Relaxed structures: Fe6Ga

Films of Fe6Ga with (0001) faces were cut to different thicknesses. Each has the bulk's composition, and bare surfaces. Indices refer to the conventional cell of the ordered crystal (R-3m). On the cubic axes of the simpler crystal in which Fe and Ga aren't told apart, (0001) is of the type {111}. The in-plane lattice was held at the bulk's, and all atoms relaxed.

The (0001) surface of Fe6Ga (R-3m), 5.7 Å film, spin-polarized, relaxed in r2SCAN:
7
Lattice="4.0746 0 0 -2.0373 3.5287 0 0 0 17.9848" pbc="T T F"
Fe 2.037 1.176 6.534
Fe 0 2.352 7.451
Fe 0 0 7.975
Ga 2.037 1.176 8.992
Fe 0 2.352 10.009
Fe 0 0 10.534
Fe 2.037 1.176 11.451

The (0001) surface of Fe6Ga (R-3m), 5.7 Å film, spin-polarized, relaxed in PBEsol:
7
Lattice="3.9886 0 0 -1.9943 3.4543 0 0 0 17.9848" pbc="T T F"
Fe 1.994 1.151 6.592
Fe 0 2.303 7.506
Fe 0 0 7.914
Ga 1.994 1.151 8.992
Fe 0 2.303 10.071
Fe 0 0 10.479
Fe 1.994 1.151 11.393

The (0001) surface of Fe6Ga (R-3m), 17.1 Å film, spin-polarized, relaxed in r2SCAN:
21
Lattice="4.0746 0 0 -2.0373 3.5287 0 0 0 29.3824" pbc="T T F"
Fe 2.037 1.176 6.425
Fe 0 2.352 7.306
Fe 0 0 7.824
Ga 2.037 1.176 8.91
Fe 0 2.352 9.765
Fe 0 0 10.519
Fe 2.037 1.176 11.404
Fe 0 2.352 12.181
Fe 0 0 13.044
Fe 2.037 1.176 13.809
Ga 0 2.352 14.691
Fe 0 0 15.573
Fe 2.037 1.176 16.338
Fe 0 2.352 17.201
Fe 0 0 17.978
Fe 2.037 1.176 18.864
Fe 0 2.352 19.618
Ga 0 0 20.472
Fe 2.037 1.176 21.559
Fe 0 2.352 22.076
Fe 0 0 22.957

The (0001) surface of Fe6Ga (R-3m), 17.1 Å film, spin-polarized, relaxed in PBEsol:
21
Lattice="3.9886 0 0 -1.9943 3.4543 0 0 0 29.3824" pbc="T T F"
Fe 1.994 1.151 6.565
Fe 0 2.303 7.44
Fe 0 0 7.908
Ga 1.994 1.151 9.007
Fe 0 2.303 9.877
Fe 0 0 10.583
Fe 1.994 1.151 11.472
Fe 0 2.303 12.21
Fe 0 0 13.072
Fe 1.994 1.151 13.823
Ga 0 2.303 14.691
Fe 0 0 15.559
Fe 1.994 1.151 16.31
Fe 0 2.303 17.173
Fe 0 0 17.91
Fe 1.994 1.151 18.8
Fe 0 2.303 19.505
Ga 0 0 20.375
Fe 1.994 1.151 21.474
Fe 0 2.303 21.942
Fe 0 0 22.817
